Relaxed structures: InAlO3

The amount of N in InAlO3 was varied, by putting it in place of one O atom (site 1 of 3) in cells of 35, 20 and 10 atoms. In each cell the atoms and the lattice relaxed.

N substituting for O (site 1 of 3) in InAlO3 (R3m), 4.76% N, spin-polarized, relaxed in PBE+D3(BJ) (VASP):
{"group": "R3", "cell": {"a": 8.631, "c": 18.071}, "sites": [["Al", "3a", 0, 0, 0.0059], ["Al", "9b", 0.047, 0.8095, 0.6707], ["Al", "9b", 0.1419, 0.4295, 0.0048], ["In", "3a", 0, 0, 0.5032], ["In", "9b", 0.0481, 0.8099, 0.1708], ["In", "9b", 0.1443, 0.4308, 0.5044], ["N", "3a", 0, 0, 0.9004], ["O", "3a", 0, 0, 0.1097], ["O", "3a", 0, 0, 0.3402], ["O", "9b", 0.0461, 0.8095, 0.5664], ["O", "9b", 0.0484, 0.8061, 0.7752], ["O", "9b", 0.0492, 0.8085, 0.0058], ["O", "9b", 0.1395, 0.4278, 0.1102], ["O", "9b", 0.1431, 0.4294, 0.3384], ["O", "9b", 0.1444, 0.431, 0.9003]]}

N substituting for O (site 1 of 3) in InAlO3 (R3m), 8.33% N, spin-polarized, relaxed in PBE+D3(BJ) (VASP):
20
Lattice="0 -6.5189 0 -5.6102 3.2594 0.7407 -4.5309 0 -5.4977" pbc="T T T"
Al -3.529 -3.259 -3.815
Al -3.537 0 -3.766
O -4.475 -4.876 -3.656
O -4.475 -1.643 -3.656
Al -6.354 -1.634 -3.439
Al -6.354 1.634 -3.439
O -7.271 -3.259 -3.254
O -7.277 0 -3.326
O -3.269 -3.259 -1.947
O -3.3 0 -1.886
O -6.101 -1.603 -1.56
O -6.101 1.603 -1.56
In -1.276 -3.259 -1.068
In -1.281 0 -1.054
In -4.091 -1.652 -0.7
In -4.091 1.652 -0.7
O -2.081 -4.864 0.187
O -2.081 -1.655 0.187
N -4.926 -3.259 0.585
O -4.87 0 0.551

N substituting for O (site 1 of 3) in InAlO3 (R3m), 16.7% N, spin-polarized, relaxed in PBE+D3(BJ) (VASP):
10
Lattice="0 -3.2549 0 -2.7946 1.6274 0.3689 -3.4637 0 -11.8796" pbc="T T T"
O -3.399 -1.627 -9.953
Al -5.266 -1.627 -9.737
O -5.017 -1.627 -7.852
In -3.01 -1.627 -7.005
O -3.794 0 -5.763
O -1.682 0 -4.124
Al -3.546 0 -3.884
O -3.298 0 -2.007
In -1.286 0 -1.125
N -2.058 -1.627 0.205
